Relaxed structures: Hf3Fe

The crystal structure of Hf3Fe was changed from Cmcm to P4/mmm or Pnma. The composition was held, and the atoms and the lattice relaxed within each structure's symmetry.

Hf3Fe (Cmcm), relaxed in PBEsol (VASP):
{"group": "Cmcm", "cell": {"a": 3.215, "b": 10.631, "c": 8.646}, "sites": [["Fe", "4c", 0, 0.2353, 0.75], ["Hf", "4c", 0, 0.0744, 0.25], ["Hf", "8f", 0, 0.3621, 0.06]]}

Hf3Fe (Cmcm), relaxed in MS0 (VASP):
{"group": "Cmcm", "cell": {"a": 3.14, "b": 10.721, "c": 8.857}, "sites": [["Fe", "4c", 0, 0.2336, 0.75], ["Hf", "4c", 0, 0.0777, 0.25], ["Hf", "8f", 0, 0.3632, 0.0598]]}

Hf3Fe (Cmcm), relaxed in LDA (SIESTA):
{"group": "Cmcm", "cell": {"a": 3.181, "b": 10.491, "c": 8.541}, "sites": [["Fe", "4c", 0, 0.2338, 0.25], ["Hf", "4c", 0, 0.0742, 0.75], ["Hf", "8f", 0, 0.3628, 0.5585]]}

Hf3Fe (P4/mmm), spin-polarized, relaxed in PBEsol (VASP):
{"group": "P4/mmm", "cell": {"a": 3.143, "c": 7.288}, "sites": [["Fe", "1b", 0, 0, 0.5], ["Hf", "1a", 0, 0, 0], ["Hf", "2h", 0.5, 0.5, 0.2908]]}

Hf3Fe (P4/mmm), spin-polarized, relaxed in MS0 (VASP):
{"group": "P4/mmm", "cell": {"a": 3.171, "c": 7.306}, "sites": [["Fe", "1b", 0, 0, 0.5], ["Hf", "1a", 0, 0, 0], ["Hf", "2h", 0.5, 0.5, 0.2918]]}

Hf3Fe (P4/mmm), spin-polarized, relaxed in LDA (SIESTA):
{"group": "P4/mmm", "cell": {"a": 3.107, "c": 7.195}, "sites": [["Fe", "1b", 0, 0, 0.5], ["Hf", "1a", 0, 0, 0], ["Hf", "2h", 0.5, 0.5, 0.2899]]}

Hf3Fe (Pnma), relaxed in PBEsol (VASP):
{"group": "Pnma", "cell": {"a": 6.077, "b": 8.755, "c": 5.612}, "sites": [["Fe", "4c", 0.1128, 0.75, 0.4288], ["Hf", "4c", 0.0362, 0.25, 0.1451], ["Hf", "8d", 0.1813, 0.0606, 0.6696]]}

Hf3Fe (Pnma), relaxed in MS0 (VASP):
{"group": "Pnma", "cell": {"a": 6.063, "b": 8.813, "c": 5.631}, "sites": [["Fe", "4c", 0.1144, 0.75, 0.4312], ["Hf", "4c", 0.0377, 0.25, 0.1487], ["Hf", "8d", 0.1799, 0.0622, 0.6733]]}

Hf3Fe (Pnma), relaxed in LDA (SIESTA):
{"group": "Pnma", "cell": {"a": 6.002, "b": 8.665, "c": 5.538}, "sites": [["Fe", "4c", 0.1119, 0.75, 0.4248], ["Hf", "4c", 0.0355, 0.25, 0.145], ["Hf", "8d", 0.1841, 0.0596, 0.666]]}
